Relaxed structures: TlGeSbBr6

In TlGeSbBr6, every Ge atom was replaced by Sn or Pb. Each began in the structure of TlGeSbBr6, and the atoms and the lattice relaxed within its symmetry.

TlGeSbBr6 (P312), relaxed in HSE06 (VASP):
{"group": "P312", "cell": {"a": 7.23, "c": 7.421}, "sites": [["Br", "6l", 0.3676, 0.0012, 0.2193], ["Ge", "1c", "1/3", "2/3", 0], ["Sb", "1e", "2/3", "1/3", 0], ["Tl", "1b", 0, 0, 0.5]]}

TlGeSbBr6 (P312), relaxed in rSCAN (VASP):
{"group": "P312", "cell": {"a": 7.205, "c": 7.272}, "sites": [["Br", "6l", 0.0005, 0.3667, 0.2254], ["Ge", "1c", "1/3", "2/3", 0], ["Sb", "1e", "2/3", "1/3", 0], ["Tl", "1b", 0, 0, 0.5]]}

TlGeSbBr6 (P312), relaxed in SCAN+rVV10 (VASP):
{"group": "P312", "cell": {"a": 7.195, "c": 6.991}, "sites": [["Br", "6l", 0.0014, 0.3728, 0.2368], ["Ge", "1c", "1/3", "2/3", 0], ["Sb", "1e", "2/3", "1/3", 0], ["Tl", "1b", 0, 0, 0.5]]}

TlGeSbBr6 (P312), relaxed in HSE12s (VASP):
{"group": "P312", "cell": {"a": 7.21, "c": 7.412}, "sites": [["Br", "6l", 0.3673, 0.0015, 0.2188], ["Ge", "1c", "1/3", "2/3", 0], ["Sb", "1e", "2/3", "1/3", 0], ["Tl", "1b", 0, 0, 0.5]]}

TlSnSbBr6 (P312), relaxed in PBEsol (Quantum ESPRESSO):
{"group": "P312", "cell": {"a": 7.373, "c": 6.998}, "sites": [["Br", "6l", 0.3717, 0.0161, 0.2382], ["Sb", "1e", "2/3", "1/3", 0], ["Sn", "1c", "1/3", "2/3", 0], ["Tl", "1b", 0, 0, 0.5]]}

TlSnSbBr6 (P312), relaxed in r2SCAN (VASP):
{"group": "P312", "cell": {"a": 7.459, "c": 7.132}, "sites": [["Br", "6l", 0.3729, 0.0174, 0.2339], ["Sb", "1e", "2/3", "1/3", 0], ["Sn", "1c", "1/3", "2/3", 0], ["Tl", "1b", 0, 0, 0.5]]}

TlSnSbBr6 (P312), relaxed in rSCAN (VASP):
{"group": "P312", "cell": {"a": 7.445, "c": 7.161}, "sites": [["Br", "6l", 0.3721, 0.0168, 0.2326], ["Sb", "1e", "2/3", "1/3", 0], ["Sn", "1c", "1/3", "2/3", 0], ["Tl", "1b", 0, 0, 0.5]]}

TlSnSbBr6 (P312), relaxed in SCAN+rVV10 (VASP):
{"group": "P312", "cell": {"a": 7.424, "c": 6.91}, "sites": [["Br", "6l", 0.3744, 0.0165, 0.243], ["Sb", "1e", "2/3", "1/3", 0], ["Sn", "1c", "1/3", "2/3", 0], ["Tl", "1b", 0, 0, 0.5]]}

TlSnSbBr6 (P312), relaxed in HSE12s (VASP):
{"group": "P312", "cell": {"a": 7.468, "c": 7.286}, "sites": [["Br", "6l", 0.3733, 0.0193, 0.2255], ["Sb", "1e", "2/3", "1/3", 0], ["Sn", "1c", "1/3", "2/3", 0], ["Tl", "1b", 0, 0, 0.5]]}

TlPbSbBr6 (P312), relaxed in PBEsol (Quantum ESPRESSO):
{"group": "P312", "cell": {"a": 7.447, "c": 6.958}, "sites": [["Br", "6l", 0.3731, 0.0208, 0.2399], ["Pb", "1c", "1/3", "2/3", 0], ["Sb", "1e", "2/3", "1/3", 0], ["Tl", "1b", 0, 0, 0.5]]}

TlPbSbBr6 (P312), relaxed in r2SCAN (VASP):
{"group": "P312", "cell": {"a": 7.537, "c": 7.084}, "sites": [["Br", "6l", 0.3743, 0.0222, 0.2358], ["Pb", "1c", "1/3", "2/3", 0], ["Sb", "1e", "2/3", "1/3", 0], ["Tl", "1b", 0, 0, 0.5]]}

TlPbSbBr6 (P312), relaxed in rSCAN (VASP):
{"group": "P312", "cell": {"a": 7.514, "c": 7.118}, "sites": [["Br", "6l", 0.3735, 0.0211, 0.2344], ["Pb", "1c", "1/3", "2/3", 0], ["Sb", "1e", "2/3", "1/3", 0], ["Tl", "1b", 0, 0, 0.5]]}

TlPbSbBr6 (P312), relaxed in SCAN+rVV10 (VASP):
{"group": "P312", "cell": {"a": 7.489, "c": 6.883}, "sites": [["Br", "6l", 0.3761, 0.0206, 0.2446], ["Pb", "1c", "1/3", "2/3", 0], ["Sb", "1e", "2/3", "1/3", 0], ["Tl", "1b", 0, 0, 0.5]]}

TlPbSbBr6 (P312), relaxed in HSE12s (VASP):
{"group": "P312", "cell": {"a": 7.539, "c": 7.254}, "sites": [["Br", "6l", 0.3748, 0.0238, 0.2271], ["Pb", "1c", "1/3", "2/3", 0], ["Sb", "1e", "2/3", "1/3", 0], ["Tl", "1b", 0, 0, 0.5]]}

TlSnSbBr6 (P312), held on the lattice of TlGeSbBr6, relaxed in HSE06 (VASP):
{"group": "P312", "cell": {"a": 7.23, "c": 7.425}, "sites": [["Br", "6l", 0.3672, 0.0176, 0.2283], ["Sb", "1e", "2/3", "1/3", 0], ["Sn", "1c", "1/3", "2/3", 0], ["Tl", "1b", 0, 0, 0.5]]}

TlSnSbBr6 (P312), held on the lattice of TlGeSbBr6, relaxed in PBEsol (Quantum ESPRESSO):
{"group": "P312", "cell": {"a": 7.137, "c": 7.108}, "sites": [["Br", "6l", 0.3679, 0.0149, 0.2412], ["Sb", "1e", "2/3", "1/3", 0], ["Sn", "1c", "1/3", "2/3", 0], ["Tl", "1b", 0, 0, 0.5]]}

TlSnSbBr6 (P312), held on the lattice of TlGeSbBr6, relaxed in r2SCAN (VASP):
{"group": "P312", "cell": {"a": 7.212, "c": 7.245}, "sites": [["Br", "6l", 0.3681, 0.0161, 0.2365], ["Sb", "1e", "2/3", "1/3", 0], ["Sn", "1c", "1/3", "2/3", 0], ["Tl", "1b", 0, 0, 0.5]]}

TlSnSbBr6 (P312), held on the lattice of TlGeSbBr6, relaxed in rSCAN (VASP):
{"group": "P312", "cell": {"a": 7.205, "c": 7.276}, "sites": [["Br", "6l", 0.3671, 0.0155, 0.2349], ["Sb", "1e", "2/3", "1/3", 0], ["Sn", "1c", "1/3", "2/3", 0], ["Tl", "1b", 0, 0, 0.5]]}

TlSnSbBr6 (P312), held on the lattice of TlGeSbBr6, relaxed in SCAN+rVV10 (VASP):
{"group": "P312", "cell": {"a": 7.195, "c": 6.993}, "sites": [["Br", "6l", 0.3732, 0.0146, 0.2473], ["Sb", "1e", "2/3", "1/3", 0], ["Sn", "1c", "1/3", "2/3", 0], ["Tl", "1b", 0, 0, 0.5]]}

TlSnSbBr6 (P312), held on the lattice of TlGeSbBr6, relaxed in HSE12s (VASP):
{"group": "P312", "cell": {"a": 7.211, "c": 7.412}, "sites": [["Br", "6l", 0.3667, 0.018, 0.2277], ["Sb", "1e", "2/3", "1/3", 0], ["Sn", "1c", "1/3", "2/3", 0], ["Tl", "1b", 0, 0, 0.5]]}
